Relaxed structures: RuFe2Al3

One point defect at a time was put into RuFe2Al3: Ru-on-Al antisite (8-fold site); Fe-on-Ru antisite. The perfect cell has 24 atoms. Its lattice was held, and the atoms relaxed.

RuFe2Al3 (P4/mmm), spin-polarized, relaxed in r2SCAN:
{"group": "P4/mmm", "cell": {"a": 3.049, "c": 8.275}, "sites": [["Al", "1d", 0.5, 0.5, 0.5], ["Al", "2h", 0.5, 0.5, 0.168], ["Fe", "2g", 0, 0, 0.3451], ["Ru", "1a", 0, 0, 0]]}

A neutral Ru-on-Al antisite (8-fold site) in RuFe2Al3 (P4/mmm), 24-atom cell, spin-polarized, relaxed in r2SCAN:
{"group": "I4/mmm", "cell": {"a": 6.097, "c": 16.55}, "sites": [["Al", "2a", 0, 0, 0], ["Al", "4c", 0, 0.5, 0], ["Al", "4e", 0, 0, 0.166], ["Al", "4e", 0, 0, 0.3351], ["Al", "8g", 0, 0.5, 0.1666], ["Fe", "16m", 0.2465, 0.2465, 0.0781], ["Ru", "2b", 0, 0, 0.5], ["Ru", "8f", 0.25, 0.25, 0.25]]}

A neutral Ru-on-Al antisite (8-fold site) in RuFe2Al3 (P4/mmm), 24-atom cell, spin-polarized, relaxed in PBEsol (doubtful: it relaxed to a cell whose proportions differ from the given one's by over 8%):
{"group": "I4/mmm", "cell": {"a": 5.814, "c": 17.235}, "sites": [["Al", "2a", 0, 0, 0], ["Al", "4c", 0, 0.5, 0], ["Al", "4e", 0, 0, 0.1628], ["Al", "4e", 0, 0, 0.338], ["Al", "8g", 0, 0.5, 0.1626], ["Fe", "16m", 0.2499, 0.2499, 0.4201], ["Ru", "2b", 0, 0, 0.5], ["Ru", "8f", 0.25, 0.25, 0.25]]}

A neutral Fe-on-Ru antisite in RuFe2Al3 (P4/mmm), 24-atom cell, spin-polarized, relaxed in r2SCAN:
{"group": "I4/mmm", "cell": {"a": 6.097, "c": 16.55}, "sites": [["Al", "8f", 0.25, 0.25, 0.25], ["Al", "16m", 0.2444, 0.2444, 0.4148], ["Fe", "2a", 0, 0, 0], ["Fe", "4e", 0, 0, 0.1664], ["Fe", "4e", 0, 0, 0.3237], ["Fe", "8g", 0, 0.5, 0.1734], ["Ru", "2b", 0, 0, 0.5], ["Ru", "4c", 0, 0.5, 0]]}

A neutral Fe-on-Ru antisite in RuFe2Al3 (P4/mmm), 24-atom cell, spin-polarized, relaxed in PBEsol (doubtful: it relaxed to a cell whose proportions differ from the given one's by over 8%):
{"group": "I4/mmm", "cell": {"a": 5.814, "c": 17.235}, "sites": [["Al", "8f", 0.25, 0.25, 0.25], ["Al", "16m", 0.2495, 0.2495, 0.0872], ["Fe", "2a", 0, 0, 0], ["Fe", "4e", 0, 0, 0.1685], ["Fe", "4e", 0, 0, 0.3295], ["Fe", "8g", 0, 0.5, 0.1702], ["Ru", "2b", 0, 0, 0.5], ["Ru", "4c", 0, 0.5, 0]]}
